Relaxed structures: TaW2Se4Te2

In TaW2Se4Te2, every Ta atom was replaced by V, Zr or Mo. Each began in the structure of TaW2Se4Te2, and the atoms and the lattice relaxed within its symmetry.

ZrW2Se4Te2 (P3m1), relaxed in rVV10:
{"group": "P3m1", "cell": {"a": 3.419, "c": 21.595}, "sites": [["Se", "1a", 0, 0, 0.5861], ["Se", "1a", 0, 0, 0.7411], ["Se", "1b", "1/3", "2/3", 0.2838], ["Se", "1b", "1/3", "2/3", 0.4387], ["Te", "1b", "1/3", "2/3", 0.1048], ["Te", "1b", "1/3", "2/3", 0.8983], ["W", "1a", 0, 0, 0.3613], ["W", "1b", "1/3", "2/3", 0.6635], ["Zr", "1a", 0, 0, 0.0014]]}

MoW2Se4Te2 (P3m1), relaxed in r2SCAN+rVV10:
{"group": "P3m1", "cell": {"a": 3.371, "c": 20.967}, "sites": [["Mo", "1a", 0, 0, 0.9985], ["Se", "1a", 0, 0, 0.5911], ["Se", "1a", 0, 0, 0.7477], ["Se", "1b", "1/3", "2/3", 0.2802], ["Se", "1b", "1/3", "2/3", 0.4368], ["Te", "1b", "1/3", "2/3", 0.0872], ["Te", "1b", "1/3", "2/3", 0.9097], ["W", "1a", 0, 0, 0.3585], ["W", "1b", "1/3", "2/3", 0.6694]]}

MoW2Se4Te2 (P3m1), relaxed in rVV10:
{"group": "P3m1", "cell": {"a": 3.426, "c": 20.896}, "sites": [["Mo", "1a", 0, 0, 0.0001], ["Se", "1a", 0, 0, 0.5893], ["Se", "1a", 0, 0, 0.7492], ["Se", "1b", "1/3", "2/3", 0.2771], ["Se", "1b", "1/3", "2/3", 0.437], ["Te", "1b", "1/3", "2/3", 0.0906], ["Te", "1b", "1/3", "2/3", 0.9095], ["W", "1a", 0, 0, 0.3571], ["W", "1b", "1/3", "2/3", 0.6692]]}

VW2Se4Te2 (P3m1), held on the lattice of TaW2Se4Te2, spin-polarized, relaxed in r2SCAN+rVV10:
{"group": "P3m1", "cell": {"a": 3.377, "c": 21.149}, "sites": [["Se", "1a", 0, 0, 0.5925], ["Se", "1a", 0, 0, 0.7476], ["Se", "1b", "1/3", "2/3", 0.2802], ["Se", "1b", "1/3", "2/3", 0.4353], ["Te", "1b", "1/3", "2/3", 0.084], ["Te", "1b", "1/3", "2/3", 0.9132], ["V", "1a", 0, 0, 0.9985], ["W", "1a", 0, 0, 0.3578], ["W", "1b", "1/3", "2/3", 0.67]]}

VW2Se4Te2 (P3m1), held on the lattice of TaW2Se4Te2, spin-polarized, relaxed in rVV10:
{"group": "P3m1", "cell": {"a": 3.428, "c": 21.134}, "sites": [["Se", "1a", 0, 0, 0.5907], ["Se", "1a", 0, 0, 0.7489], ["Se", "1b", "1/3", "2/3", 0.2771], ["Se", "1b", "1/3", "2/3", 0.4354], ["Te", "1b", "1/3", "2/3", 0.0873], ["Te", "1b", "1/3", "2/3", 0.9133], ["V", "1a", 0, 0, 0.0002], ["W", "1a", 0, 0, 0.3562], ["W", "1b", "1/3", "2/3", 0.6698]]}
